Monoclinic AlTa2W8 from first principles

AlTa2W8 was derived from TiTa2W8 (C2/m) by replacing Ti by Al.

r2SCAN: meta-GGA DFT, gave the structure
HSE06: hybrid DFT, relaxed for itself
PBEsol: plane-wave DFT, relaxed for itself
r2SCAN+SOC: meta-GGA DFT, at the r2SCAN geometry

Computing times, on virtual CPUs of a shared AMD EPYC server
Method | k-points | One run
r2SCAN | 10×5×10 | 2 min on 2 CPUs
PBEsol | 10×5×10 | 2.2 min on 1 CPU
r2SCAN+SOC | 10×5×10 | 1.8 min on 6 CPUs
HSE06 | 10×5×10 | 88 s on 16 CPUs
HISS | 10×5×10 | 93 s on 16 CPUs
One run is the wall time to compute the 11-atom cell from scratch, at fixed geometry with those k-points, plus any analysis of its bands, orbitals and charges, which differs between methods.

HSE06 tends to make a metal's bands too wide and its moments too large, so a GGA is often nearer to measurement. The density of states is a broadened average over interpolated bands, and can be 20% or more from the value at the Fermi level itself.

The crystal is monoclinic (C2/m). Its primitive cell in POSCAR format:
AlTa2W8
1.0
0 3.1902 0
-1.8871 0 6.8912
8.0804 -1.5951 0.01
Al Ta W
1 2 8
Direct
0 0 0
0.2744 0.3583 0.5487
0.7256 0.6417 0.4513
0.0886 0.4458 0.1773
0.9114 0.5542 0.8227
0.1768 0.9131 0.3536
0.8232 0.0869 0.6464
0.3625 0.818 0.725
0.6375 0.182 0.275
0.4545 0.2773 0.909
0.5455 0.7227 0.091

At 0 K, PBEsol finds no imaginary vibration at the zone centre.

Formation energy (eV/atom): r2SCAN gives −0.013, HSE06 gives −0.007, PBEsol gives −0.010
Volume per atom (Å³): r2SCAN gives 16.15, HSE06 gives 16.10, PBEsol gives 15.91
Bulk modulus (GPa): r2SCAN gives 270, PBEsol gives 273
Density of states within 0.4 eV of E_F (states/eV per atom): r2SCAN gives 0.56, HSE06 gives 0.44, PBEsol gives 0.60, r2SCAN+SOC gives 0.50
Shear modulus (GPa): r2SCAN gives 111, PBEsol gives 112
Debye temperature from elasticity (K): r2SCAN gives 334, PBEsol gives 333

It has no band gap in r2SCAN, and the states at the Fermi level are mainly W d. It has none in HSE06 or HISS either.